Relaxed structures from a DFT study of Sc on Mg's site in MgF2 (P42/mnm)

They can include metastable forms and reference structures, such as a clean host or a free molecule. Learned potentials proposed many of the starting structures, and made any amorphous part.

A periodic cell (F52Mg25Sc, charge +1), relaxed in r2SCAN:
78
Lattice="9.2388 0 -3.0447 0 4.6194 -9.1341 4.6194 9.2388 0" pbc="T T T"
F 10.166 8.311 -10.657
F 10.147 12.938 -10.656
F 8.319 5.532 -10.608
Mg 6.882 6.969 -10.641
F 8.342 10.114 -10.644
Mg 11.495 11.499 -10.622
F 10.639 6.013 -9.153
F 12.454 12.465 -9.151
Mg 4.627 4.621 -9.134
F 1.435 6.048 -9.136
F 6.018 6.023 -9.136
F 7.844 7.822 -9.136
F 3.234 7.851 -9.137
Mg 9.254 9.2 -9.123
Mg 4.622 9.261 -9.142
F 10.627 10.62 -9.108
F 6.004 10.687 -9.137
F 7.814 12.477 -9.14
Mg 9.241 4.616 -9.036
F 0.922 3.701 -7.565
F 5.522 3.708 -7.614
F 3.706 5.536 -7.622
F 8.316 5.523 -7.578
Mg 6.926 6.934 -7.603
Mg 2.369 6.974 -7.582
F 5.537 8.347 -7.633
F 10.158 8.311 -7.601
F 8.343 10.123 -7.616
F 3.703 10.162 -7.623
F 12.954 10.168 -7.644
Mg 6.986 11.511 -7.603
Mg 11.541 11.553 -7.607
F 3.221 3.226 -6.095
F 7.833 3.212 -6.079
Mg 4.616 4.632 -6.094
Mg 9.228 4.605 -6.063
F 6.014 6.025 -6.092
F 10.626 5.999 -6.11
F 7.85 7.832 -6.086
F 3.236 7.858 -6.068
Mg 9.247 9.225 -6.084
Mg 4.635 9.253 -6.116
F 6.029 10.647 -6.099
F 10.64 10.632 -6.083
Mg 2.323 2.304 -4.571
Mg 6.877 2.348 -4.575
F 5.52 3.735 -4.562
F 10.16 3.696 -4.556
F 3.705 5.547 -4.577
Mg 2.312 6.929 -4.567
Mg 6.937 6.923 -4.575
Mg 11.493 6.883 -4.597
F 5.546 8.334 -4.6
F 10.157 8.322 -4.556
F 8.341 10.15 -4.565
F 12.939 10.156 -4.615
F 0.909 3.688 -4.534
F 8.325 5.511 -4.545
F 3.236 3.238 -3.069
Mg 4.609 4.658 -3.056
Mg 4.624 9.24 -3.142
F 1.41 1.392 -3.027
F 6.05 1.38 -3.039
F 7.86 3.169 -3.041
Mg 9.242 4.596 -3.037
F 6.018 6.037 -3.042
F 10.629 6.007 -3.041
F 3.225 7.844 -3.025
F 7.845 7.834 -3.042
F 12.427 7.811 -3.042
Mg 9.236 9.236 -3.043
Mg 2.368 2.358 -1.556
F 5.543 8.324 -1.569
F 3.717 0.92 -1.522
F 5.521 3.743 -1.536
F 3.697 5.547 -1.521
Mg 6.981 6.888 -1.537
Sc 0.002 0.002 0

A periodic cell (F52Mg25Sc, charge -1), relaxed in r2SCAN:
78
Lattice="9.2388 0 -3.0447 0 4.6194 -9.1341 4.6194 9.2388 0" pbc="T T T"
Mg 6.936 6.911 -10.655
F 8.336 10.147 -10.658
F 10.146 12.938 -10.652
F 10.162 8.33 -10.642
Mg 11.512 11.517 -10.636
F 8.311 5.523 -10.433
Mg 4.635 9.249 -9.159
Mg 4.618 4.625 -9.137
F 6.004 6.026 -9.121
F 10.653 6.032 -9.116
F 1.496 6.066 -9.141
F 7.833 7.84 -9.122
F 3.244 7.854 -9.142
Mg 9.222 9.233 -9.129
F 6.048 10.617 -9.145
F 10.621 10.624 -9.119
F 7.864 12.45 -9.138
F 12.441 12.444 -9.115
Mg 9.235 4.619 -9.003
F 12.943 10.157 -7.69
F 5.532 3.714 -7.615
F 3.723 5.541 -7.601
Mg 6.923 6.929 -7.61
Mg 2.346 6.958 -7.595
F 5.529 8.325 -7.633
F 10.149 8.323 -7.615
F 3.7 10.147 -7.635
F 8.327 10.147 -7.606
Mg 11.534 11.546 -7.609
Mg 6.93 11.56 -7.62
F 8.319 5.531 -7.534
F 0.936 3.709 -7.373
F 3.251 3.208 -6.089
F 7.83 3.222 -6.097
Mg 4.631 4.616 -6.094
F 6.022 6.015 -6.091
F 10.633 6.001 -6.108
F 3.236 7.849 -6.083
F 7.846 7.836 -6.099
Mg 9.239 9.234 -6.098
Mg 4.632 9.25 -6.143
F 6.042 10.625 -6.094
F 10.623 10.64 -6.102
Mg 9.239 4.599 -6.048
F 12.937 10.142 -4.803
F 5.548 8.321 -4.654
Mg 2.335 2.306 -4.584
Mg 6.94 2.289 -4.573
F 5.545 3.703 -4.585
F 10.171 3.703 -4.557
F 3.72 5.526 -4.577
F 8.338 5.522 -4.559
Mg 2.316 6.925 -4.573
Mg 6.945 6.922 -4.58
Mg 11.525 6.893 -4.597
F 10.147 8.309 -4.591
F 8.341 10.138 -4.575
F 0.927 3.696 -4.502
Mg 4.629 9.239 -3.187
F 1.426 1.411 -3.078
F 6.015 1.394 -3.054
F 3.249 3.226 -3.073
Mg 4.648 4.617 -3.063
F 6.039 6.006 -3.07
F 10.626 5.996 -3.052
F 3.214 7.823 -3.075
F 7.871 7.822 -3.071
F 12.375 7.783 -3.051
Mg 9.254 9.224 -3.055
F 7.831 3.221 -3.048
Mg 9.236 4.599 -3.034
F 5.565 8.324 -1.775
Mg 2.358 2.332 -1.556
F 3.709 5.519 -1.551
F 3.728 0.913 -1.541
F 5.533 3.697 -1.537
Mg 6.936 6.937 -1.537
Sc 4.635 9.224 -0.009

A periodic cell (F52Mg25Sc, charge -1, atomic moments summing to 1.2 μB), relaxed in r2SCAN:
78
Lattice="9.2388 0 -3.0447 0 4.6194 -9.1341 4.6194 9.2388 0" pbc="T T T"
Mg 6.91 6.938 -10.636
F 10.152 8.323 -10.644
F 8.332 10.132 -10.648
Mg 11.507 11.512 -10.63
F 10.142 12.941 -10.645
F 8.285 5.565 -10.452
Sc 0.002 4.619 -9.133
Mg 4.611 4.627 -9.132
F 5.985 6.04 -9.115
F 10.65 6.029 -9.124
F 1.484 6.092 -9.136
F 3.246 7.865 -9.135
F 7.818 7.859 -9.116
Mg 9.232 9.223 -9.123
Mg 4.633 9.261 -9.144
F 10.62 10.623 -9.116
F 6.019 10.667 -9.138
F 7.826 12.469 -9.136
F 12.441 12.45 -9.125
Mg 9.237 4.618 -9.045
F 12.948 10.162 -7.658
F 5.522 3.714 -7.619
F 3.71 5.536 -7.602
F 8.32 5.534 -7.564
Mg 6.922 6.933 -7.604
Mg 2.349 6.966 -7.589
F 5.534 8.343 -7.623
F 10.148 8.322 -7.605
F 8.328 10.141 -7.611
F 3.707 10.155 -7.618
Mg 6.95 11.543 -7.598
Mg 11.536 11.55 -7.608
F 0.949 3.671 -7.408
F 3.254 3.206 -6.076
F 7.815 3.24 -6.099
Mg 4.626 4.62 -6.09
Mg 9.23 4.607 -6.064
F 6.018 6.019 -6.088
F 10.629 6.001 -6.103
F 7.845 7.838 -6.09
F 3.234 7.856 -6.075
Mg 9.237 9.237 -6.088
Mg 4.632 9.251 -6.114
F 6.047 10.617 -6.08
F 10.609 10.652 -6.102
F 12.914 10.186 -4.771
Mg 2.327 2.307 -4.57
Mg 6.913 2.314 -4.58
F 5.535 3.717 -4.567
F 10.155 3.702 -4.56
F 3.715 5.536 -4.573
F 8.329 5.515 -4.555
Mg 2.312 6.929 -4.567
Mg 6.941 6.924 -4.574
Mg 11.514 6.892 -4.589
F 5.543 8.323 -4.614
F 10.153 8.322 -4.575
F 8.341 10.143 -4.559
F 0.915 3.696 -4.521
F 1.422 1.407 -3.053
F 3.243 3.234 -3.062
Mg 4.631 4.635 -3.055
F 6.045 5.999 -3.062
F 3.214 7.828 -3.054
F 7.878 7.817 -3.063
Mg 4.626 9.239 -3.134
F 6.037 1.388 -3.042
F 7.844 3.191 -3.04
Mg 9.23 4.596 -3.035
F 10.617 5.993 -3.042
F 12.379 7.766 -3.042
Mg 9.251 9.23 -3.046
F 5.578 8.293 -1.726
F 3.72 0.916 -1.533
Mg 2.356 2.345 -1.548
F 5.531 3.725 -1.53
F 3.71 5.534 -1.534
Mg 6.953 6.92 -1.542

A periodic cell (F52Mg25Sc, atomic moments summing to 0.8 μB), relaxed in r2SCAN:
78
Lattice="9.2388 0 -3.0447 0 4.6194 -9.1341 4.6194 9.2388 0" pbc="T T T"
Mg 6.914 6.933 -10.637
F 10.156 8.328 -10.643
F 8.33 10.134 -10.648
Mg 11.508 11.514 -10.63
F 10.139 12.94 -10.645
F 8.292 5.561 -10.445
Sc 0.002 4.619 -9.133
Mg 4.612 4.627 -9.131
F 5.987 6.038 -9.116
F 10.651 6.03 -9.122
F 1.487 6.095 -9.134
F 3.247 7.863 -9.136
F 7.82 7.858 -9.117
Mg 9.232 9.225 -9.122
Mg 4.632 9.261 -9.145
F 10.618 10.626 -9.117
F 6.021 10.663 -9.139
F 7.829 12.468 -9.136
F 12.438 12.45 -9.121
Mg 9.237 4.617 -9.035
F 12.947 10.161 -7.665
F 5.52 3.713 -7.617
F 3.713 5.539 -7.602
F 8.32 5.534 -7.557
Mg 6.923 6.933 -7.605
Mg 2.349 6.965 -7.587
F 5.534 8.342 -7.627
F 10.147 8.323 -7.606
F 8.326 10.143 -7.612
F 3.703 10.153 -7.621
Mg 6.946 11.548 -7.599
Mg 11.535 11.549 -7.606
F 0.945 3.677 -7.401
F 3.253 3.208 -6.077
F 7.816 3.239 -6.096
Mg 4.627 4.621 -6.089
Mg 9.231 4.606 -6.059
F 6.019 6.02 -6.088
F 10.629 6.002 -6.102
F 7.844 7.838 -6.09
F 3.235 7.856 -6.076
Mg 9.236 9.237 -6.09
Mg 4.632 9.251 -6.12
F 6.047 10.619 -6.082
F 10.61 10.649 -6.101
F 12.918 10.18 -4.778
Mg 2.328 2.308 -4.572
Mg 6.917 2.309 -4.579
F 5.537 3.714 -4.567
F 10.159 3.705 -4.558
F 3.716 5.535 -4.572
F 8.329 5.516 -4.551
Mg 2.312 6.928 -4.567
Mg 6.94 6.925 -4.573
Mg 11.514 6.892 -4.59
F 5.543 8.324 -4.621
F 10.149 8.319 -4.576
F 8.343 10.145 -4.561
F 0.916 3.696 -4.514
F 1.425 1.406 -3.057
F 3.245 3.232 -3.062
Mg 4.631 4.633 -3.056
F 6.043 6 -3.061
F 3.212 7.826 -3.057
F 7.876 7.82 -3.062
Mg 4.625 9.239 -3.143
F 6.034 1.39 -3.042
F 7.842 3.194 -3.039
Mg 9.231 4.596 -3.033
F 10.616 5.994 -3.042
F 12.376 7.763 -3.044
Mg 9.252 9.231 -3.046
F 5.571 8.297 -1.733
F 3.724 0.918 -1.532
Mg 2.355 2.344 -1.549
F 5.533 3.723 -1.53
F 3.707 5.53 -1.535
Mg 6.948 6.924 -1.541

A periodic cell (F128Mg63Sc, charge +1), relaxed in r2SCAN:
192
Lattice="-9.2388 -9.2388 0 9.2388 -9.2388 0 0 -9.2388 12.1788" pbc="T T T"
F -1.374 -15.311 0
Mg 0.003 -13.858 0
F -3.224 -12.464 0
F 1.406 -12.473 0
F -6.064 -10.614 0
F -1.401 -10.644 0
F 3.229 -10.647 0
Mg -4.612 -9.236 0
Mg 0 -9.239 0
Mg 4.612 -9.242 0
F 6.065 -7.865 0
F -7.818 -7.819 0
F -3.229 -7.831 0
F 1.402 -7.835 0
F -6.017 -6.02 0
F -1.406 -6.006 0
F 3.224 -6.014 0
Mg -4.619 -4.62 0
Mg -0.003 -4.621 0
Mg 4.619 -4.62 0
F -3.221 -3.22 0
F 1.375 -3.168 0
F -1.421 -1.42 0
Sc 0 0 -0.001
Mg -2.347 -16.134 1.541
F -3.715 -14.764 1.515
F 0.912 -14.788 1.518
F -5.524 -12.954 1.516
F -0.919 -12.971 1.517
F 3.714 -12.956 1.526
Mg -6.891 -11.583 1.541
Mg -2.31 -11.552 1.52
Mg 2.311 -11.553 1.52
F -3.726 -10.158 1.518
F 0.913 -10.154 1.513
F 5.545 -10.15 1.517
F -5.545 -8.328 1.518
F -0.913 -8.325 1.513
F 3.726 -8.32 1.518
Mg -2.31 -6.925 1.52
Mg 2.311 -6.926 1.52
F -3.715 -5.524 1.526
F 0.919 -5.508 1.517
F -0.911 -3.691 1.518
F -0.912 -17.569 1.567
Mg 2.357 -16.124 1.558
Mg 6.882 -11.594 1.559
F -8.327 -10.149 1.566
F -3.208 -17.082 3.044
F 1.394 -17.086 3.031
F -1.397 -15.273 3.045
Mg -0.001 -13.861 3.048
F -3.223 -12.463 3.037
F 1.402 -12.47 3.035
F -7.841 -12.445 3.044
F -6.03 -10.635 3.045
F -1.4 -10.642 3.034
F 3.228 -10.643 3.035
F 7.845 -10.632 3.031
Mg -4.617 -9.24 3.048
Mg 0 -9.239 3.026
Mg 4.618 -9.239 3.048
F -3.228 -7.836 3.035
F 1.401 -7.836 3.034
F -1.401 -6.008 3.035
F 3.223 -6.016 3.037
Mg 0.001 -4.617 3.048
F 3.225 -15.255 3.073
Mg -4.619 -13.859 3.052
Mg 4.619 -13.86 3.06
F 6.014 -12.464 3.073
Mg 0 -18.478 3.151
F 0.913 -10.152 4.541
F -0.912 -8.326 4.541
F 0.914 -19.392 4.606
F -0.914 -17.565 4.607
F 3.699 -17.574 4.563
Mg -2.316 -16.164 4.586
Mg 2.307 -16.172 4.589
F -3.708 -14.77 4.562
F 0.905 -14.781 4.564
F 5.53 -14.768 4.572
F -0.911 -12.953 4.563
F -5.529 -12.948 4.562
F 3.709 -12.949 4.571
F 8.335 -12.936 4.564
Mg -6.922 -11.555 4.585
Mg -2.311 -11.551 4.558
Mg 2.311 -11.552 4.557
Mg 6.931 -11.546 4.588
F -3.711 -10.151 4.564
F 5.54 -10.144 4.563
F 3.712 -8.327 4.564
Mg -2.311 -6.927 4.558
Mg 2.311 -6.928 4.558
F 0.912 -5.526 4.563
Mg 0 -9.239 6.042
F -1.397 -19.875 6.101
Mg 0 -18.479 6.137
F -3.222 -17.077 6.1
F 1.397 -17.082 6.101
F -6.019 -15.259 6.081
F -1.4 -15.256 6.099
F 3.219 -15.259 6.098
Mg -4.619 -13.858 6.086
Mg 0 -13.859 6.089
Mg 4.619 -13.859 6.092
F -7.837 -12.463 6.099
F -3.219 -12.459 6.081
F 1.401 -12.462 6.08
F 6.019 -12.459 6.098
F -6.015 -10.641 6.099
F -1.396 -10.636 6.078
F 3.223 -10.64 6.079
Mg -4.619 -9.239 6.089
Mg 4.62 -9.239 6.089
F -3.223 -7.838 6.079
F 1.398 -7.843 6.078
F -1.401 -6.016 6.08
Mg 0 -4.62 6.089
F -0.912 -22.192 7.615
Mg -2.311 -20.79 7.621
Mg 2.312 -20.791 7.621
F -3.712 -19.39 7.615
F 0.913 -19.392 7.638
F -5.539 -17.574 7.615
F -0.913 -17.565 7.638
F 3.711 -17.567 7.615
Mg -6.931 -16.171 7.59
Mg -2.311 -16.166 7.621
Mg 2.311 -16.166 7.621
Mg 6.923 -16.163 7.593
F -8.335 -14.782 7.615
F -3.709 -14.768 7.607
F 0.912 -14.765 7.615
F 5.53 -14.77 7.617
F -5.529 -12.949 7.607
F -0.904 -12.936 7.615
F 3.709 -12.948 7.617
Mg 2.316 -11.554 7.593
Mg -2.307 -11.545 7.59
F 0.914 -10.152 7.572
F -3.699 -10.144 7.615
F -0.913 -8.325 7.573
Mg 0.001 -9.239 9.027
Mg -0.001 -23.1 9.131
F -3.223 -21.702 9.141
F 1.402 -21.709 9.143
F -1.4 -19.881 9.145
F 3.228 -19.882 9.144
Mg -4.617 -18.479 9.131
Mg 4.617 -18.478 9.131
F -7.844 -17.085 9.147
F -3.228 -17.075 9.143
F 1.401 -17.075 9.145
F 6.029 -17.082 9.134
F -6.014 -15.254 9.106
F 3.223 -15.254 9.142
F 7.841 -15.272 9.135
F -1.402 -15.248 9.144
Mg -4.619 -13.858 9.119
Mg 0.001 -13.856 9.131
Mg 4.62 -13.859 9.127
F -3.225 -12.462 9.105
F 1.397 -12.444 9.134
F -1.393 -10.632 9.148
F 3.209 -10.635 9.134
Mg 0 -18.479 9.153
F 8.327 -17.568 10.612
Mg -6.882 -16.124 10.62
Mg 6.892 -16.135 10.638
Mg -2.357 -11.594 10.62
Mg 2.347 -11.583 10.638
F 0.913 -10.149 10.612
F 0.912 -24.027 10.661
F -0.919 -22.21 10.662
F 3.715 -22.194 10.653
Mg -2.31 -20.792 10.659
Mg 2.31 -20.792 10.658
F -3.726 -19.397 10.661
F 0.914 -19.392 10.666
F 5.545 -19.389 10.661
F -5.544 -17.567 10.661
F -0.913 -17.564 10.666
F 3.726 -17.559 10.661
Mg -2.31 -16.165 10.659
Mg 2.311 -16.165 10.659
F -3.714 -14.762 10.653
F 5.524 -14.764 10.664
F 0.92 -14.747 10.661
F 3.715 -12.954 10.663
F -0.912 -12.93 10.661

A periodic cell (F128Mg63Sc, atomic moments summing to 0.8 μB), relaxed in r2SCAN:
192
Lattice="-9.2388 -9.2388 0 9.2388 -9.2388 0 0 -9.2388 12.1788" pbc="T T T"
F -1.386 -15.279 0
Mg 0.003 -13.864 0
F -3.22 -12.46 0
F 1.404 -12.465 0
F 7.768 -10.706 0.001
F -6.036 -10.623 0.001
F -1.399 -10.639 0
F 3.223 -10.644 0
Mg -4.62 -9.234 0
Mg 0 -9.239 0
Mg 4.621 -9.243 0
F 6.037 -7.855 -0.001
F -7.768 -7.771 -0.001
F -3.222 -7.833 0
F 1.399 -7.838 0
F -6.001 -6.003 0
F -1.403 -6.013 0
F 3.221 -6.018 0
Mg -4.619 -4.619 0
Mg -0.003 -4.614 0
Mg 4.62 -4.619 0
F -3.237 -3.236 0
F 1.386 -3.199 0
Sc 0 0 0.001
Mg -2.318 -16.162 1.537
F -3.712 -14.768 1.519
F 0.916 -14.766 1.529
F -0.911 -12.953 1.518
F 3.71 -12.951 1.528
F -5.527 -12.949 1.519
Mg -6.921 -11.554 1.538
Mg -2.31 -11.55 1.519
Mg 2.31 -11.551 1.521
F 0.911 -10.151 1.515
F 5.524 -10.157 1.529
F -3.71 -10.149 1.519
F -5.524 -8.322 1.529
F -0.912 -8.326 1.515
F 3.71 -8.329 1.518
Mg -2.31 -6.926 1.522
Mg 2.311 -6.926 1.519
F -3.711 -5.528 1.528
F 0.911 -5.525 1.518
F -0.916 -3.711 1.53
Mg 2.343 -16.135 1.551
Mg 6.895 -11.581 1.551
F -0.939 -17.543 1.719
F -8.301 -10.175 1.72
Mg -4.619 -13.858 3.045
Mg -0.003 -13.857 3.048
F -3.22 -12.459 3.04
F 1.4 -12.462 3.041
F -1.399 -10.639 3.036
F 3.221 -10.641 3.042
Mg -4.615 -9.241 3.049
Mg 0 -9.239 3.028
Mg 4.615 -9.236 3.048
F -3.221 -7.837 3.041
F 1.4 -7.838 3.036
F -1.4 -6.016 3.042
F 3.221 -6.019 3.04
Mg 0.004 -4.62 3.049
Mg -0.001 -18.478 3.149
F -3.248 -17.06 3.062
F 1.41 -17.066 3.063
F -1.419 -15.233 3.062
F 3.229 -15.25 3.069
Mg 4.619 -13.859 3.054
F -7.819 -12.485 3.063
F 6.009 -12.469 3.069
F -5.991 -10.657 3.063
F 7.827 -10.651 3.064
F 0.913 -10.152 4.541
F -0.912 -8.326 4.542
F 0.916 -19.395 4.631
F -0.918 -17.562 4.631
F 3.71 -17.568 4.57
Mg -2.317 -16.162 4.577
Mg 2.31 -16.168 4.584
F -3.713 -14.764 4.569
F 0.909 -14.769 4.57
F 5.53 -14.768 4.571
F -5.525 -12.951 4.569
F -0.906 -12.942 4.569
F 3.709 -12.949 4.571
F 8.331 -12.946 4.57
Mg -6.923 -11.555 4.578
Mg -2.311 -11.55 4.559
Mg 2.311 -11.551 4.563
Mg 6.928 -11.55 4.585
F -3.702 -10.145 4.569
F 5.529 -10.148 4.57
F 3.702 -8.332 4.569
Mg -2.311 -6.927 4.563
Mg 2.311 -6.927 4.559
F 0.907 -5.535 4.569
Mg 0.001 -9.239 6.045
F -1.4 -19.877 6.105
Mg 0 -18.478 6.133
F -3.226 -17.073 6.098
F 1.399 -17.078 6.104
F 6.013 -17.074 6.081
F -6.018 -15.257 6.081
F -1.404 -15.252 6.097
F 3.22 -15.258 6.097
F 7.835 -15.251 6.081
Mg -4.619 -13.858 6.088
Mg 0 -13.858 6.089
Mg 4.619 -13.859 6.09
F -7.834 -12.466 6.098
F -3.219 -12.459 6.082
F 1.404 -12.465 6.082
F 6.018 -12.459 6.097
F -6.012 -10.643 6.098
F -1.399 -10.638 6.074
F 3.227 -10.643 6.081
Mg -4.619 -9.239 6.089
Mg 4.62 -9.239 6.089
F 1.401 -7.839 6.074
Mg 0 -4.619 6.089
F 0.918 -10.155 7.548
F -0.916 -8.322 7.548
F -0.907 -22.181 7.61
Mg -2.311 -20.789 7.62
Mg 2.311 -20.79 7.616
F -3.702 -19.384 7.61
F 0.912 -19.391 7.637
F -5.529 -17.569 7.609
F -0.912 -17.565 7.638
F 3.702 -17.572 7.61
Mg -6.927 -16.167 7.594
Mg -2.311 -16.165 7.616
Mg 2.311 -16.166 7.619
Mg 6.923 -16.162 7.601
F -8.33 -14.77 7.609
F -3.709 -14.767 7.608
F 0.907 -14.775 7.61
F 5.525 -14.765 7.609
F 3.713 -12.952 7.61
F -5.529 -12.948 7.608
F -0.908 -12.947 7.609
Mg 2.317 -11.554 7.601
Mg -2.309 -11.548 7.595
F -3.709 -10.148 7.609
Mg 0.001 -9.239 9.03
Mg -0.003 -23.096 9.13
F -3.22 -21.698 9.139
F 1.4 -21.701 9.137
F -1.399 -19.878 9.143
F 3.221 -19.88 9.137
Mg -4.615 -18.48 9.13
Mg 4.616 -18.476 9.13
F -7.827 -17.066 9.115
F -3.221 -17.076 9.137
F 1.4 -17.077 9.142
F 5.991 -17.059 9.116
F -1.4 -15.255 9.137
F 3.22 -15.257 9.139
F -6.009 -15.248 9.11
F 7.819 -15.231 9.116
Mg -4.619 -13.857 9.125
Mg 0.004 -13.859 9.13
Mg 4.62 -13.858 9.133
F -3.229 -12.466 9.11
F 1.42 -12.484 9.117
F 3.248 -10.657 9.117
F -1.41 -10.65 9.116
Mg 0 -18.478 9.151
F 8.302 -17.542 10.459
F 0.939 -10.174 10.459
F 0.916 -24.005 10.649
F 5.525 -19.395 10.649
F -5.523 -17.56 10.65
Mg 6.921 -16.162 10.64
Mg -6.894 -16.135 10.627
Mg -2.343 -11.581 10.628
Mg 2.319 -11.554 10.641
F -0.91 -22.191 10.66
F 3.711 -22.189 10.651
Mg -2.311 -20.79 10.66
Mg 2.31 -20.791 10.657
F -3.71 -19.387 10.661
F 0.912 -19.39 10.664
F -0.911 -17.565 10.664
F 3.711 -17.568 10.66
Mg -2.31 -16.165 10.657
Mg 2.311 -16.166 10.659
F -3.71 -14.765 10.651
F 0.911 -14.764 10.661
F 5.528 -14.767 10.66
F -0.916 -12.95 10.65
F 3.712 -12.948 10.66

A periodic cell (F52Mg25Sc, charge +1), relaxed in HSE06:
78
Lattice="9.2388 0 -3.0447 0 4.6194 -9.1341 4.6194 9.2388 0" pbc="T T T"
F 10.164 8.311 -10.658
F 10.147 12.939 -10.657
F 8.328 5.527 -10.629
Mg 6.883 6.969 -10.644
F 8.342 10.114 -10.644
Mg 11.498 11.503 -10.624
F 10.639 6.014 -9.153
F 12.455 12.465 -9.152
Mg 4.628 4.622 -9.134
F 1.422 6.033 -9.136
F 6.022 6.023 -9.138
F 3.23 7.848 -9.137
F 7.844 7.819 -9.138
Mg 9.254 9.2 -9.123
Mg 4.621 9.259 -9.141
F 10.629 10.621 -9.111
F 6.003 10.686 -9.136
F 7.813 12.478 -9.139
Mg 9.241 4.617 -9.042
F 0.915 3.709 -7.585
F 5.522 3.708 -7.614
F 3.705 5.534 -7.623
F 8.319 5.522 -7.582
Mg 6.926 6.934 -7.603
Mg 2.366 6.972 -7.584
F 5.536 8.347 -7.632
F 10.157 8.312 -7.601
F 8.344 10.123 -7.616
F 3.705 10.162 -7.623
F 12.956 10.167 -7.64
Mg 6.984 11.511 -7.605
Mg 11.541 11.553 -7.609
F 3.218 3.224 -6.095
F 7.833 3.208 -6.079
Mg 4.615 4.631 -6.095
Mg 9.228 4.605 -6.063
F 6.015 6.025 -6.092
F 10.629 6.001 -6.108
F 7.848 7.832 -6.086
F 3.234 7.856 -6.07
Mg 9.248 9.226 -6.083
Mg 4.635 9.252 -6.115
F 10.644 10.633 -6.083
F 6.029 10.65 -6.099
Mg 2.322 2.304 -4.569
Mg 6.879 2.346 -4.574
F 5.519 3.734 -4.562
F 10.158 3.695 -4.556
F 3.706 5.545 -4.577
Mg 2.312 6.929 -4.567
Mg 6.938 6.924 -4.575
Mg 11.496 6.886 -4.595
F 5.544 8.336 -4.596
F 10.158 8.323 -4.555
F 8.341 10.149 -4.565
F 12.948 10.149 -4.594
F 0.907 3.691 -4.537
F 8.327 5.511 -4.546
F 3.234 3.236 -3.067
Mg 4.609 4.657 -3.055
Mg 4.623 9.24 -3.136
F 1.408 1.392 -3.026
F 6.051 1.379 -3.039
F 7.86 3.171 -3.042
Mg 9.242 4.598 -3.038
F 6.019 6.039 -3.04
F 10.633 6.01 -3.041
F 3.225 7.843 -3.025
F 7.841 7.834 -3.04
F 12.44 7.825 -3.042
Mg 9.234 9.236 -3.044
Mg 2.365 2.355 -1.554
F 3.716 0.919 -1.521
F 5.521 3.743 -1.535
F 3.699 5.546 -1.52
Mg 6.98 6.888 -1.534
F 5.535 8.33 -1.549
Sc 0.003 0.001 0

A periodic cell (F52Mg25Sc, net moment 1 μB), relaxed in HSE06:
78
Lattice="9.2388 0 -3.0447 0 4.6194 -9.1341 4.6194 9.2388 0" pbc="T T T"
Mg 6.915 6.934 -10.641
F 10.153 8.326 -10.646
F 8.328 10.134 -10.648
Mg 11.51 11.514 -10.634
F 10.14 12.941 -10.647
F 8.296 5.559 -10.477
Sc 0.002 4.619 -9.133
Mg 4.614 4.628 -9.132
Mg 9.238 4.618 -9.053
F 5.989 6.042 -9.119
F 10.652 6.031 -9.126
F 1.476 6.084 -9.134
F 3.245 7.864 -9.135
F 7.817 7.857 -9.12
Mg 9.231 9.223 -9.124
Mg 4.633 9.259 -9.143
F 10.62 10.625 -9.121
F 6.013 10.669 -9.137
F 12.439 12.449 -9.128
F 7.823 12.476 -9.136
F 12.949 10.159 -7.655
F 5.52 3.714 -7.62
F 3.711 5.535 -7.603
F 8.323 5.534 -7.568
Mg 6.924 6.932 -7.606
Mg 2.349 6.964 -7.59
F 5.534 8.343 -7.623
F 10.146 8.324 -7.607
F 8.327 10.143 -7.614
F 3.707 10.153 -7.619
Mg 6.947 11.547 -7.6
Mg 11.538 11.55 -7.61
F 0.944 3.679 -7.432
F 3.252 3.204 -6.076
F 7.813 3.238 -6.097
Mg 4.626 4.619 -6.089
Mg 9.229 4.607 -6.066
F 6.02 6.02 -6.089
F 10.63 6.003 -6.1
F 7.843 7.837 -6.089
F 3.233 7.855 -6.078
Mg 9.237 9.239 -6.089
Mg 4.634 9.251 -6.113
F 6.05 10.619 -6.081
F 10.611 10.654 -6.102
F 12.919 10.178 -4.746
Mg 2.325 2.308 -4.568
Mg 6.916 2.31 -4.578
F 5.536 3.714 -4.564
F 10.156 3.704 -4.559
F 3.717 5.534 -4.572
F 8.329 5.514 -4.555
Mg 2.312 6.929 -4.567
Mg 6.939 6.925 -4.572
Mg 11.514 6.893 -4.588
F 5.54 8.324 -4.61
F 10.152 8.322 -4.575
F 8.343 10.144 -4.559
F 0.914 3.699 -4.523
F 3.243 3.233 -3.057
Mg 4.632 4.634 -3.054
F 6.046 6 -3.058
F 3.211 7.826 -3.052
F 7.874 7.816 -3.059
Mg 4.625 9.239 -3.126
F 1.424 1.408 -3.05
F 6.04 1.382 -3.042
F 7.85 3.188 -3.042
Mg 9.23 4.599 -3.035
F 10.617 5.993 -3.043
F 12.387 7.774 -3.044
Mg 9.249 9.23 -3.046
F 5.567 8.299 -1.701
F 3.723 0.917 -1.531
Mg 2.353 2.344 -1.544
F 5.535 3.723 -1.53
F 3.71 5.532 -1.533
Mg 6.947 6.924 -1.537
